Relaxed structures from a DFT study of interstitial Mg in BeO (P63mc)

They can include metastable forms and reference structures, such as a clean host or a free molecule. Learned potentials proposed many of the starting structures, and made any amorphous part.

A periodic cell (Be52MgO52), relaxed in HSE06:
105
Lattice="6.7271 6.991 0 -2.6908 9.3213 0 4.0363 2.3303 8.741" pbc="T T T"
Be 0.051 1.563 0.019
Be 1.333 3.891 0.009
Be -0.027 6.22 0
Be 2.597 6.228 0.024
Be 4.094 8.52 0.018
Be 1.432 8.563 0.015
Be 0.037 10.88 0.001
Be 2.728 10.88 0.003
Be 5.392 10.896 0.014
Be 3.939 13.354 0.025
Be 4.79 5.411 0.806
O 4.071 4.011 1.633
O -1.134 8.669 1.563
O 4.078 13.011 1.639
O 1.35 3.89 1.668
O -0.029 6.234 1.661
O 2.554 6.237 1.693
O 6.734 8.504 1.677
O 1.399 8.575 1.666
O 4.023 8.617 1.656
O 5.429 10.841 1.665
O 2.682 10.891 1.654
O 0.05 10.952 1.656
O 4.941 6.381 2.009
Mg 3.973 14.854 2.079
Be 2.699 3.152 2.194
Be 1.267 5.449 2.209
Be 0.057 7.795 2.177
Be 2.702 7.801 2.203
Be -1.274 10.146 2.185
Be 1.366 10.12 2.188
Be 4.048 10.137 2.177
Be 6.745 10.076 2.201
Be 2.723 12.421 2.184
Be 5.399 12.386 2.191
Be 5.298 7.864 2.281
Be 3.767 5.545 2.485
O 2.709 3.119 3.846
O 0.002 7.78 3.832
O 8.095 7.781 3.847
O 1.364 10.118 3.84
O 4.064 10.119 3.82
O 6.756 10.107 3.849
O 2.694 12.471 3.823
O 1.331 5.447 3.865
O 2.71 7.773 3.851
O 5.393 7.828 3.924
O 5.392 12.437 3.851
O 3.958 5.43 4.02
O 4.033 14.794 3.999
Be 1.357 8.545 4.346
Be 2.74 10.914 4.319
Be 1.357 3.896 4.39
Be 4.044 3.875 4.426
Be 5.369 6.249 4.443
Be 4.039 8.579 4.406
Be 6.748 8.567 4.405
Be 0.016 10.882 4.377
Be 5.408 10.889 4.375
Be 4.053 13.227 4.395
Be 6.719 13.217 4.381
Be 5.393 15.554 4.414
Be 2.641 6.244 4.473
O 2.792 10.93 5.918
O 4.071 3.879 6.049
O 1.366 8.528 5.967
O 4.04 8.569 6.04
O 6.748 8.558 6.049
O 5.438 10.887 6.02
O 8.108 10.88 6.038
O 4.073 13.214 6.037
O 6.746 13.212 6.026
O 2.685 6.23 6.083
O 5.375 6.238 6.078
O 9.457 8.537 6.057
O 5.404 15.557 6.055
Be 1.496 10.084 6.377
Be 2.728 3.123 6.55
Be 4.098 10.118 6.541
Be 2.741 12.444 6.543
Be 4.038 14.765 6.543
Be 6.754 14.765 6.54
Be 4.041 5.444 6.59
Be 2.696 7.786 6.602
Be 5.378 7.788 6.583
Be 8.068 7.774 6.587
Be 6.765 10.105 6.575
Be 5.414 12.437 6.564
Be 8.083 12.435 6.588
O 1.766 10.085 7.913
O 4.047 5.43 8.233
O 6.702 5.411 8.202
O 7.891 7.712 8.232
O 2.696 7.763 8.216
O 5.337 7.766 8.224
O 4.19 10.105 8.186
O 6.787 10.095 8.226
O 9.518 10.074 8.186
O 5.421 12.438 8.215
O 8.097 12.414 8.224
O 2.754 12.456 8.19
O 6.716 14.748 8.171
Be 7.3 17.859 8.381
Be 5.335 15.444 8.634
Be 2.916 10.918 8.68

A periodic cell (Be52MgO52, charge -1, atomic moments summing to 0.6 μB), relaxed in HSE06:
105
Lattice="6.7271 6.991 0 -2.6908 9.3213 0 4.0363 2.3303 8.741" pbc="T T T"
Be 0.051 1.474 0.047
Be 1.318 3.877 0.004
Be 2.568 6.226 0.024
Be 4.094 8.517 0.003
Be -1.19 8.599 0.002
Be 1.422 8.561 0.02
Be 5.406 10.886 0.005
Be 3.744 13.527 0.054
Be 4.784 5.46 0.709
O 4.045 3.999 1.641
O 4.038 8.621 1.65
O -1.027 8.682 1.649
O 4.065 13.056 1.636
O 1.345 3.893 1.668
O -0.025 6.233 1.666
O 2.545 6.232 1.695
O 6.749 8.535 1.712
O 1.441 8.574 1.673
O 2.692 10.903 1.653
O 5.424 10.853 1.666
O 0.062 10.96 1.655
O 4.921 6.375 1.966
Mg 4.001 14.931 2.043
Be 2.697 3.152 2.192
Be 1.263 5.444 2.207
Be 0.106 7.786 2.203
Be 2.728 7.793 2.199
Be 1.377 10.12 2.183
Be 4.053 10.141 2.17
Be 6.741 10.09 2.206
Be -1.255 10.151 2.2
Be 2.72 12.444 2.177
Be 5.383 12.407 2.166
Be 5.312 7.853 2.261
Be 3.776 5.508 2.451
O 2.704 3.119 3.846
O 2.721 7.768 3.849
O 1.366 10.113 3.835
O 4.063 10.118 3.817
O 5.388 12.439 3.845
O 2.693 12.47 3.819
O 1.332 5.442 3.865
O 0.019 7.768 3.852
O 5.392 7.817 3.914
O 8.097 7.787 3.86
O 6.748 10.112 3.858
O 3.966 5.424 3.999
O 4.035 14.801 3.982
Be 2.737 10.913 4.319
Be 1.353 3.893 4.392
Be 4.042 3.872 4.423
Be 5.37 6.242 4.436
Be 1.367 8.537 4.351
Be 4.043 8.577 4.405
Be 6.746 8.565 4.405
Be 0.016 10.88 4.383
Be 5.4 10.893 4.378
Be 4.053 13.235 4.379
Be 6.721 13.211 4.385
Be 5.399 15.554 4.41
Be 2.651 6.236 4.464
O 2.783 10.928 5.911
O 4.067 3.871 6.042
O 1.364 8.509 5.956
O 4.04 8.57 6.034
O 6.739 8.556 6.046
O 5.424 10.886 6.024
O 8.098 10.874 6.031
O 4.076 13.217 6.022
O 6.744 13.203 6.027
O 6.757 17.852 6.033
O 2.688 6.213 6.07
O 5.37 6.231 6.073
O 5.401 15.556 6.052
Be 1.474 10.072 6.381
Be 2.744 12.439 6.536
Be 4.037 14.765 6.543
Be 6.753 14.763 6.539
Be 2.718 3.1 6.555
Be 4.038 5.425 6.605
Be 2.697 7.776 6.62
Be 5.368 7.784 6.588
Be 8.073 7.778 6.606
Be 4.074 10.117 6.569
Be 6.754 10.102 6.575
Be 5.41 12.435 6.566
Be 8.085 12.428 6.587
O 1.798 10.011 7.873
O 4.052 5.39 8.242
O 6.696 5.407 8.197
O 2.752 7.707 8.197
O 7.824 7.701 8.23
O 5.325 7.759 8.223
O 4.182 10.11 8.209
O 6.774 10.095 8.223
O 9.476 10.083 8.161
O 5.43 12.439 8.216
O 8.094 12.413 8.219
O 2.794 12.461 8.161
O 6.693 14.748 8.164
Be 7.51 17.947 8.549
Be 5.318 15.451 8.644
Be 3.989 8.545 8.736
Be 4.081 13.209 8.737
Be 6.773 13.221 8.74

A periodic cell (Be52MgO52, charge -2), relaxed in HSE06:
105
Lattice="6.7271 6.991 0 -2.6908 9.3213 0 4.0363 2.3303 8.741" pbc="T T T"
Be 2.555 6.237 0.016
Be 1.397 8.562 0.017
Be 3.709 13.537 0.043
Be -1.336 8.673 0.064
Be 0.067 1.01 0.211
Be 4.771 5.483 0.687
O 4.038 4 1.644
O 4.049 8.627 1.649
O 4.064 13.079 1.638
O 1.348 3.897 1.669
O -0.021 6.232 1.669
O 2.547 6.234 1.692
O 1.466 8.579 1.674
O -0.964 8.697 1.724
O 2.7 10.913 1.652
O 5.423 10.86 1.668
O 0.073 10.972 1.659
O 6.758 8.536 1.771
O 4.916 6.376 1.96
Mg 4.022 14.989 1.984
Be 2.697 3.159 2.188
Be 1.265 5.442 2.2
Be 0.137 7.779 2.213
Be 2.744 7.795 2.191
Be 1.384 10.125 2.179
Be 4.06 10.148 2.166
Be 6.742 10.092 2.189
Be -1.231 10.156 2.235
Be 5.381 12.416 2.155
Be 2.724 12.461 2.173
Be 5.314 7.853 2.268
Be 3.78 5.501 2.444
O 2.706 3.123 3.846
O 2.731 7.768 3.842
O 1.37 10.114 3.832
O 4.062 10.121 3.818
O 5.388 12.442 3.842
O 2.694 12.477 3.815
O 1.336 5.443 3.862
O 0.032 7.757 3.861
O 5.389 7.819 3.92
O 8.105 7.797 3.884
O 6.745 10.12 3.861
O 3.969 5.425 3.993
O 4.038 14.813 3.953
Be 1.373 8.529 4.341
Be 2.739 10.92 4.321
Be 1.352 3.896 4.391
Be 4.043 3.877 4.431
Be 5.375 6.242 4.434
Be 4.043 8.581 4.412
Be 6.744 8.573 4.406
Be 0.022 10.887 4.391
Be 5.397 10.897 4.381
Be 4.056 13.25 4.364
Be 6.724 13.207 4.385
Be 5.403 15.554 4.4
Be 2.656 6.236 4.463
O 1.359 8.492 5.93
O 2.775 10.935 5.907
O 4.064 3.873 6.04
O 9.447 8.532 6.025
O 4.033 8.577 6.036
O 6.735 8.565 6.045
O 5.412 10.891 6.027
O 8.089 10.878 6.023
O 4.081 13.229 6.003
O 6.741 13.199 6.024
O 5.403 15.56 6.045
O 2.683 6.214 6.06
O 5.377 6.237 6.063
Be 1.468 10.056 6.365
Be 2.746 12.452 6.542
Be 4.037 14.771 6.543
Be 6.753 14.761 6.531
Be 2.717 3.106 6.567
Be 4.038 5.426 6.641
Be 2.692 7.775 6.63
Be 5.362 7.788 6.592
Be 8.072 7.786 6.604
Be 4.05 10.126 6.602
Be 6.745 10.11 6.58
Be 5.405 12.438 6.568
Be 8.089 12.429 6.588
O 1.786 9.925 7.829
O 9.416 10.065 8.141
O 2.857 12.488 8.131
O 6.706 5.423 8.192
O 4.052 5.455 8.219
O 2.756 7.7 8.197
O 7.804 7.708 8.222
O 5.324 7.774 8.22
O 4.165 10.112 8.222
O 6.761 10.105 8.222
O 5.44 12.446 8.216
O 8.092 12.419 8.214
O 6.686 14.742 8.155
Be 7.528 17.885 8.541
Be 5.322 15.463 8.642
Be 5.332 6.199 8.73
Be 3.976 8.561 8.728
Be 8.137 10.853 8.731
Be 4.09 13.227 8.73
Be 6.78 13.221 8.735
Be 9.475 13.205 8.729

A periodic cell (Be52MgO52, charge -3, atomic moments summing to 0.6 μB), relaxed in HSE06:
105
Lattice="6.7271 6.991 0 -2.6908 9.3213 0 4.0363 2.3303 8.741" pbc="T T T"
Be 0.015 1.571 0.021
Be 2.729 6.194 0.013
Be 4.075 8.541 0.027
Be 4.051 13.204 0.026
Be 1.421 8.512 0.064
Be 2.8 10.86 0.064
O 1.379 3.9 1.612
O 4.023 3.905 1.581
O 0.08 6.247 1.581
O 5.375 6.249 1.617
O -1.29 8.576 1.612
O 6.745 8.553 1.647
O 5.433 10.859 1.592
O 2.735 6.221 1.658
O 1.39 8.52 1.688
O 4.06 8.563 1.66
O 2.758 10.87 1.658
O 4.064 13.226 1.719
O 0.045 10.891 1.752
Be 2.596 12.383 2.134
Be 5.534 12.387 2.095
Be 4.067 14.896 2.114
Be 2.701 3.074 2.179
Be 1.398 5.436 2.179
Be 4.063 5.437 2.179
Be 0.039 7.778 2.183
Be 2.726 7.783 2.218
Be 5.402 7.811 2.201
Be 1.344 10.117 2.241
Be 4.083 10.123 2.219
Be 6.773 10.103 2.222
Be -1.268 10.152 2.176
O 5.728 12.348 3.62
O 2.422 12.353 3.675
O 4.062 15.082 3.687
O 2.672 3.138 3.836
O 1.464 5.454 3.824
O 4.084 5.469 3.823
O 0.015 7.747 3.828
O 8.104 7.806 3.838
O 5.37 7.856 3.826
O 1.287 10.03 3.84
O 4.067 10.118 3.813
O 6.848 10.059 3.792
O 2.724 7.787 3.856
Mg 4.067 13.25 3.984
Be 6.76 8.601 4.347
Be 0.041 10.883 4.332
Be 5.423 15.608 4.332
Be 1.345 3.871 4.355
Be 3.989 3.889 4.381
Be 2.757 6.243 4.373
Be 5.395 6.321 4.377
Be 1.354 8.572 4.371
Be 4.05 8.64 4.394
Be 6.835 13.178 4.362
Be 3.025 11.153 4.578
Be 5.094 11.218 4.621
O 3.263 13.71 5.727
Be 4.193 12.554 5.919
O 3.815 3.879 6.034
O 2.764 6.262 6.023
O 5.31 6.479 6.009
O 1.319 8.517 6.038
O 6.77 8.537 6.018
O 9.362 8.522 6.035
O 4.009 8.685 6.04
O 8.087 10.872 6.034
O 6.937 13.183 6.031
O 5.388 15.522 5.98
O 2.472 10.837 6.087
O 5.594 10.766 6.123
Be 4.097 5.463 6.507
Be 6.634 5.553 6.462
Be 8.062 7.734 6.531
Be 2.715 7.831 6.543
Be 6.722 14.697 6.542
Be 5.355 7.927 6.551
Be 1.249 10.045 6.564
Be 6.835 10.033 6.584
Be 9.344 10.062 6.569
Be 4.043 10.37 6.579
Be 2.446 12.428 6.589
Be 8.208 12.418 6.555
Be 5.743 12.3 6.732
Be 4.188 13.022 7.946
O 6.745 5.423 8.1
O 4.086 5.444 8.174
O 8.083 7.734 8.19
O 2.719 7.791 8.215
O 5.412 7.799 8.205
O 9.419 10.083 8.226
O 4.069 10.15 8.229
O 2.614 12.43 8.216
O 8.173 12.417 8.209
O 6.761 14.734 8.22
O 8.058 17.064 8.248
O 6.804 10.051 8.254
O 5.621 12.338 8.351
Be 5.432 6.191 8.708
Be 9.411 8.537 8.732
Be 4.081 8.589 8.705
Be 2.711 10.907 8.725
Be 9.488 13.204 8.718
Be 5.371 15.486 8.693

A periodic cell (Be52MgO52, charge -4), relaxed in HSE06:
105
Lattice="6.7271 6.991 0 -2.6908 9.3213 0 4.0363 2.3303 8.741" pbc="T T T"
Be 2.72 6.219 0.02
Be -1.327 8.534 0.01
Be 4.058 8.545 0.042
Be 1.389 8.554 0.024
Be 2.72 10.841 0.015
Be 4.035 13.171 0.022
Be -0.009 1.545 0.062
O 1.381 3.905 1.634
O 4.026 3.916 1.573
O 0.088 6.243 1.587
O 5.37 6.251 1.6
O -1.239 8.566 1.594
O 2.737 10.844 1.619
O 5.425 10.84 1.604
O 2.741 6.237 1.659
O 1.397 8.537 1.668
O 6.741 8.545 1.683
O 4.063 8.568 1.683
O 4.077 13.202 1.692
O 0.051 10.908 1.781
Be 4.091 14.936 2.048
Be 2.579 12.36 2.099
Be 5.564 12.356 2.08
Be 2.718 3.088 2.213
Be 1.414 5.436 2.188
Be 4.072 5.445 2.19
Be 0.059 7.779 2.18
Be 2.731 7.793 2.223
Be 4.07 10.129 2.246
Be -1.256 10.158 2.189
Be 5.408 7.795 2.262
Be 1.339 10.122 2.25
Be 6.783 10.094 2.251
O 4.161 15.153 3.545
O 2.442 12.325 3.619
O 5.757 12.319 3.601
O 1.48 5.459 3.825
O 4.077 5.473 3.808
O 0.049 7.746 3.819
O 6.889 10.055 3.808
Mg 4.128 13.272 3.812
O 2.723 3.158 3.875
O 2.739 7.793 3.863
O 8.137 7.835 3.853
O 5.389 7.862 3.86
O 1.304 10.029 3.853
O 4.066 10.157 3.857
Be 0.066 10.902 4.347
Be 6.848 13.175 4.35
Be 5.449 15.63 4.301
Be 1.381 3.869 4.363
Be 4.119 3.918 4.435
Be 2.785 6.238 4.375
Be 1.376 8.569 4.38
Be 4.089 8.634 4.403
Be 6.755 8.598 4.358
Be 5.497 6.058 4.532
Be 2.998 11.203 4.621
Be 5.038 11.324 4.675
O 3.237 14.02 5.26
Be 3.989 12.802 5.851
O 2.761 6.224 6.032
O 1.318 8.473 6.043
O 6.758 8.575 6.041
O 8.105 10.872 6.044
O 6.95 13.171 6.006
O 5.416 15.573 5.958
O 3.931 3.838 6.105
O 5.258 6.5 6.143
O 9.385 8.527 6.059
O 4.015 8.662 6.058
O 2.499 10.694 6.133
O 5.513 10.819 6.132
Be 4.082 14.7 6.407
Be 2.722 7.788 6.546
Be 8.051 7.76 6.53
Be 6.697 14.686 6.519
Be 2.661 3.081 6.581
Be 4.125 5.453 6.564
Be 5.365 7.92 6.59
Be 1.236 9.986 6.582
Be 6.797 10.086 6.57
Be 4.016 10.236 6.584
Be 8.198 12.405 6.561
Be 5.617 12.452 6.564
Be 2.479 12.218 6.708
Be 4.042 13.082 7.863
O 6.715 5.44 8.133
O 4.063 5.423 8.231
O 8.066 7.747 8.19
O 2.716 7.769 8.22
O 5.41 7.824 8.245
O 4.061 10.125 8.227
O 6.779 10.085 8.25
O 9.394 10.085 8.241
O 5.507 12.373 8.239
O 8.134 12.415 8.213
O 6.733 14.726 8.207
O 2.556 12.354 8.316
O 8.037 17.029 8.264
Be 5.423 6.199 8.712
Be 9.393 8.535 8.732
Be 4.081 8.579 8.721
Be 9.464 13.181 8.733
Be 5.342 15.489 8.69

A periodic cell (Be52MgO52, charge +2), relaxed in DD-RSH-CAM:
105
Lattice="6.7271 6.991 0 -2.6908 9.3213 0 4.0363 2.3303 8.741" pbc="T T T"
Be 5.269 7.818 1.26
Be -1.224 10.146 1.252
O 3.983 8.586 1.55
O 6.736 8.558 1.5
O 0.061 10.912 1.55
O 1.352 3.886 1.638
O 4.053 3.903 1.645
O -0.001 6.226 1.639
O 2.705 6.229 1.636
O 5.423 6.231 1.588
O -1.38 8.558 1.583
O 1.327 8.555 1.631
O 2.691 10.873 1.631
O 5.399 10.86 1.631
O 4.043 13.13 1.6
Be 4.04 14.564 2.07
Be 2.699 3.126 2.177
Be 1.353 5.449 2.172
Be 4.02 5.447 2.189
Be 0.021 7.772 2.186
Be 2.683 7.776 2.173
Be 1.356 10.097 2.177
Be 4.039 10.111 2.176
Be 6.74 10.131 2.183
Be 2.675 12.397 2.176
Be 5.412 12.398 2.171
Mg 6.74 7.211 2.864
O 2.695 3.111 3.83
O 1.352 5.443 3.816
O 4.044 5.447 3.835
O 0.008 7.779 3.824
O 2.706 7.783 3.811
O 1.342 10.109 3.824
O 4.041 10.101 3.818
O 6.737 10.095 3.833
O 2.697 12.437 3.828
O 5.384 12.435 3.813
O 4.042 14.785 3.775
O 5.418 7.782 4.04
O 8.055 7.78 4.052
Be 2.686 6.234 4.347
Be 1.365 8.554 4.349
Be 2.696 10.873 4.345
Be 5.38 10.881 4.349
Be 4.046 13.2 4.345
Be 6.737 13.208 4.344
Be 1.353 3.898 4.353
Be 4.036 3.884 4.35
Be 4.056 8.549 4.373
Be -0.007 10.879 4.374
Be 5.306 6.224 4.474
Be 5.476 15.537 4.474
Be 6.73 8.643 4.574
O 2.698 6.228 5.989
O 1.348 8.549 5.996
O 4.029 8.561 6.034
O 2.697 10.89 6.014
O 5.384 10.885 5.993
O 8.079 10.886 6.022
O 4.038 13.217 6.001
O 6.735 13.215 5.984
O 4.039 3.885 6.051
O 5.385 6.205 6.061
O 6.73 8.585 6.133
O 9.437 8.565 6.061
O 5.395 15.52 6.061
Be 2.678 3.114 6.494
Be 4.027 5.467 6.532
Be 2.698 7.779 6.53
Be 1.356 10.088 6.506
Be 4.05 10.099 6.525
Be 2.712 12.431 6.474
Be 5.406 12.432 6.505
Be 8.079 12.458 6.507
Be 6.744 14.75 6.549
Be 5.369 7.786 6.572
Be 8.079 7.773 6.559
Be 6.713 10.133 6.567
Be 4.045 14.769 6.556
O 4.039 5.472 8.168
O 6.745 5.468 8.19
O 2.7 7.766 8.188
O 5.384 7.774 8.216
O 8.079 7.768 8.206
O 4.04 10.095 8.185
O 6.697 10.12 8.194
O 5.418 12.433 8.159
O 8.074 12.468 8.163
O 6.733 14.757 8.195
O 8.08 17.056 8.17
O 9.395 10.113 8.296
O 2.723 12.437 8.285
Be 4.042 3.975 8.56
Be 9.428 8.446 8.639
Be 2.694 10.769 8.634
Be 7.929 10.977 8.648
Be 4.193 13.292 8.642
Be 5.394 6.242 8.732
Be 4.044 8.537 8.73
Be 6.72 8.554 8.73
Be 5.364 10.884 8.727
Be 6.741 13.223 8.723
Be 9.421 13.227 8.72
Be 5.398 15.549 8.735
Be 8.083 15.48 8.688

A periodic cell (Be52MgO52, charge +1, atomic moments summing to 0.6 μB), relaxed in DD-RSH-CAM:
105
Lattice="6.7271 6.991 0 -2.6908 9.3213 0 4.0363 2.3303 8.741" pbc="T T T"
Be 1.355 3.884 -0.001
Be 2.672 6.227 0.017
Be 5.269 6.305 0.029
Be 2.678 10.861 0.003
Be 4.311 14.414 1.256
O 4.129 12.93 1.463
O 4.059 3.942 1.641
O -0.013 6.213 1.638
O 5.017 6.538 1.571
O -1.209 8.583 1.557
O 3.904 8.702 1.614
O 0.058 10.933 1.623
O 2.662 10.913 1.65
O 1.349 3.88 1.653
O 2.603 6.234 1.661
O 6.727 8.5 1.665
O 1.339 8.562 1.652
O 5.42 10.819 1.654
Be 5.145 7.989 2.094
Be -1.196 10.205 2.111
Be 2.725 3.16 2.178
Be 1.324 5.437 2.184
Be 3.986 5.506 2.18
Be 0.048 7.76 2.198
Be 2.645 7.789 2.179
Be 1.373 10.115 2.186
Be 6.75 10.092 2.195
Be 3.994 10.184 2.184
Be 5.428 12.355 2.181
Be 2.713 12.472 2.166
Mg 6.575 6.543 2.719
O 2.696 3.106 3.833
O 1.336 5.433 3.833
O 8.048 7.729 3.792
O 2.689 7.778 3.836
O 5.384 7.765 3.819
O 1.344 10.105 3.843
O 4.03 10.116 3.838
O 6.734 10.093 3.837
O 2.709 12.449 3.832
O 5.378 12.431 3.827
O 4.032 5.453 3.856
O 0.002 7.769 3.853
O 4.031 14.786 4.205
Be 1.35 3.89 4.368
Be 4.045 3.89 4.362
Be 2.674 6.213 4.364
Be 1.353 8.551 4.376
Be 4.021 8.563 4.367
Be 6.721 8.581 4.398
Be 0.017 10.883 4.372
Be 2.691 10.896 4.371
Be 5.38 10.885 4.368
Be 4.042 13.214 4.414
Be 6.723 13.194 4.367
Be 5.434 15.495 4.519
Be 5.3 6.159 4.569
O 4.042 3.889 6.013
O 2.687 6.205 6.004
O 4.049 8.548 5.997
O 6.732 8.543 6.016
O 9.431 8.542 6.032
O 1.357 8.55 6.042
O 2.681 10.873 6.044
O 5.389 10.871 6.007
O 8.071 10.876 6.009
O 6.723 13.202 6.007
O 5.338 6.229 6.128
O 4.045 13.175 6.077
O 5.425 15.557 6.101
Be 2.693 3.124 6.539
Be 2.722 7.749 6.516
Be 1.351 10.091 6.548
Be 4.053 10.095 6.531
Be 6.73 10.103 6.549
Be 2.693 12.44 6.549
Be 8.068 12.435 6.538
Be 4.009 5.426 6.591
Be 5.381 7.784 6.585
Be 8.079 7.783 6.584
Be 5.389 12.415 6.56
Be 6.733 14.738 6.558
Be 4.044 14.755 6.564
O 2.747 7.717 8.14
O 4.043 5.415 8.225
O 6.74 5.453 8.211
O 5.388 7.772 8.214
O 8.058 7.787 8.206
O 4.065 10.088 8.176
O 6.727 10.104 8.199
O 9.411 10.14 8.177
O 5.39 12.416 8.209
O 2.703 12.454 8.198
O 8.07 12.45 8.188
O 6.707 14.72 8.174
O 8.099 17.055 8.363
Be 8.09 15.305 8.603
Be 4.033 3.879 8.721
Be 4.054 8.532 8.723
Be 2.809 10.943 8.653
Be 5.395 10.875 8.738
Be 8.036 10.919 8.701
Be 4.072 13.238 8.706
Be 9.439 13.172 8.739
Be 5.388 15.56 8.735

A periodic cell (Be52MgO52), relaxed in DD-RSH-CAM:
105
Lattice="6.7271 6.991 0 -2.6908 9.3213 0 4.0363 2.3303 8.741" pbc="T T T"
Be 0.051 1.567 0.019
Be 1.335 3.891 0.008
Be 2.598 6.225 0.024
Be 4.09 8.524 0.016
Be 1.428 8.562 0.013
Be 0.037 10.88 -0.001
Be 2.726 10.881 0.002
Be 5.393 10.897 0.011
Be 3.946 13.348 0.02
Be 4.784 5.422 0.806
O 4.075 4.015 1.629
O -1.139 8.666 1.566
O 4.078 13.012 1.634
O 1.346 3.892 1.668
O -0.025 6.232 1.66
O 2.558 6.235 1.701
O 6.731 8.508 1.679
O 1.397 8.575 1.666
O 4.019 8.617 1.656
O 5.426 10.843 1.663
O 0.049 10.95 1.655
O 2.681 10.891 1.653
O 4.938 6.376 2.014
Mg 3.97 14.85 2.084
Be 2.695 3.15 2.19
Be 1.271 5.45 2.208
Be 0.055 7.797 2.175
Be 2.696 7.802 2.205
Be -1.276 10.144 2.182
Be 1.367 10.12 2.188
Be 4.047 10.135 2.176
Be 6.741 10.079 2.201
Be 2.728 12.418 2.182
Be 5.397 12.386 2.186
Be 5.29 7.857 2.281
Be 3.772 5.549 2.49
O 2.709 3.12 3.844
O 0.003 7.781 3.833
O 8.093 7.781 3.849
O 1.364 10.118 3.841
O 4.062 10.121 3.822
O 6.754 10.108 3.849
O 5.391 12.438 3.849
O 2.698 12.469 3.825
O 1.33 5.446 3.864
O 2.707 7.775 3.854
O 5.39 7.828 3.923
O 3.958 5.431 4.019
O 4.035 14.792 4.003
Be 1.356 8.546 4.347
Be 2.741 10.913 4.324
Be 1.357 3.895 4.387
Be 4.044 3.876 4.425
Be 5.372 6.248 4.449
Be 4.039 8.579 4.407
Be 6.744 8.568 4.403
Be 0.015 10.882 4.376
Be 5.407 10.89 4.373
Be 4.054 13.227 4.401
Be 6.72 13.217 4.378
Be 5.393 15.553 4.417
Be 2.642 6.242 4.473
O 2.792 10.926 5.921
O 4.071 3.879 6.048
O 1.368 8.53 5.965
O 4.045 8.567 6.041
O 6.746 8.559 6.049
O 5.437 10.888 6.018
O 8.108 10.88 6.037
O 4.073 13.211 6.041
O 6.746 13.213 6.024
O 2.685 6.229 6.083
O 5.377 6.237 6.082
O 9.457 8.538 6.06
O 5.405 15.556 6.059
Be 1.499 10.083 6.38
Be 2.728 3.125 6.548
Be 4.101 10.117 6.541
Be 2.741 12.443 6.545
Be 4.039 14.762 6.545
Be 6.755 14.765 6.54
Be 4.042 5.443 6.59
Be 2.698 7.785 6.6
Be 5.379 7.785 6.585
Be 8.065 7.773 6.588
Be 6.765 10.105 6.572
Be 5.416 12.437 6.563
Be 8.084 12.436 6.587
O 1.763 10.09 7.91
O 4.05 5.431 8.231
O 6.707 5.411 8.204
O 7.886 7.706 8.236
O 2.703 7.763 8.212
O 5.339 7.767 8.224
O 4.188 10.108 8.188
O 6.783 10.096 8.225
O 9.523 10.079 8.182
O 5.423 12.437 8.214
O 8.095 12.418 8.221
O 2.755 12.456 8.194
O 6.716 14.749 8.172
Be 7.312 17.868 8.378
Be 5.334 15.445 8.633
Be 4.014 8.549 8.739
Be 2.916 10.917 8.679

A periodic cell (Be52MgO52, charge -1, atomic moments summing to 0.6 μB), relaxed in DD-RSH-CAM:
105
Lattice="6.7271 6.991 0 -2.6908 9.3213 0 4.0363 2.3303 8.741" pbc="T T T"
Be 0.048 1.48 0.046
Be 1.318 3.877 0.005
Be 2.567 6.22 0.02
Be 4.09 8.522 0.001
Be 1.419 8.558 0.014
Be 5.413 10.886 0.001
Be 3.726 13.539 0.06
Be 4.78 5.464 0.706
O 4.044 3.999 1.642
O 4.032 8.621 1.65
O -1.04 8.675 1.647
O 4.062 13.061 1.634
O 1.346 3.892 1.671
O -0.024 6.231 1.665
O 2.548 6.232 1.699
O 6.747 8.538 1.713
O 1.43 8.578 1.671
O 2.694 10.903 1.65
O 5.419 10.858 1.666
O 0.059 10.954 1.654
O 4.921 6.373 1.959
Mg 3.993 14.928 2.039
Be 2.697 3.147 2.191
Be 1.266 5.447 2.203
Be 0.097 7.79 2.201
Be 2.715 7.798 2.198
Be -1.256 10.145 2.197
Be 1.38 10.124 2.185
Be 4.053 10.139 2.173
Be 6.737 10.091 2.202
Be 2.725 12.44 2.18
Be 5.38 12.411 2.163
Be 5.302 7.85 2.257
Be 3.782 5.516 2.451
O 2.702 3.119 3.847
O 2.721 7.769 3.848
O 1.369 10.11 3.837
O 4.063 10.117 3.822
O 5.389 12.439 3.847
O 2.694 12.47 3.825
O 1.334 5.441 3.862
O 0.02 7.768 3.853
O 5.392 7.818 3.908
O 8.097 7.791 3.859
O 6.75 10.11 3.854
O 3.966 5.424 3.995
O 4.034 14.803 3.983
Be 2.739 10.911 4.324
Be 1.351 3.894 4.392
Be 4.041 3.874 4.424
Be 5.37 6.245 4.442
Be 1.368 8.534 4.355
Be 4.045 8.573 4.409
Be 6.743 8.565 4.404
Be 0.019 10.879 4.385
Be 5.403 10.892 4.377
Be 4.055 13.236 4.379
Be 6.724 13.21 4.383
Be 5.398 15.557 4.409
Be 2.654 6.234 4.465
O 2.784 10.924 5.915
O 4.07 3.867 6.041
O 1.366 8.511 5.959
O 9.45 8.533 6.035
O 4.043 8.57 6.037
O 6.74 8.559 6.048
O 5.425 10.888 6.023
O 8.1 10.873 6.032
O 4.076 13.217 6.019
O 6.741 13.207 6.027
O 2.688 6.208 6.071
O 5.377 6.228 6.075
O 5.402 15.553 6.05
Be 1.478 10.068 6.391
Be 2.749 12.437 6.539
Be 4.041 14.761 6.547
Be 6.753 14.764 6.543
Be 2.721 3.101 6.559
Be 4.041 5.423 6.601
Be 2.702 7.77 6.621
Be 5.37 7.782 6.584
Be 8.071 7.776 6.602
Be 4.079 10.118 6.569
Be 6.755 10.104 6.575
Be 5.411 12.435 6.566
Be 8.084 12.429 6.586
O 1.79 10.016 7.881
O 4.059 5.388 8.234
O 6.697 5.408 8.201
O 2.773 7.697 8.192
O 7.821 7.701 8.23
O 5.33 7.758 8.217
O 4.177 10.11 8.211
O 6.773 10.093 8.225
O 9.478 10.087 8.163
O 5.431 12.438 8.218
O 8.094 12.418 8.217
O 2.794 12.463 8.166
O 6.691 14.751 8.169
Be 5.313 15.454 8.644
Be 7.512 17.949 8.558
Be 3.996 8.537 8.731
Be 2.847 10.93 8.738
Be 4.081 13.211 8.734
Be 6.772 13.222 8.737
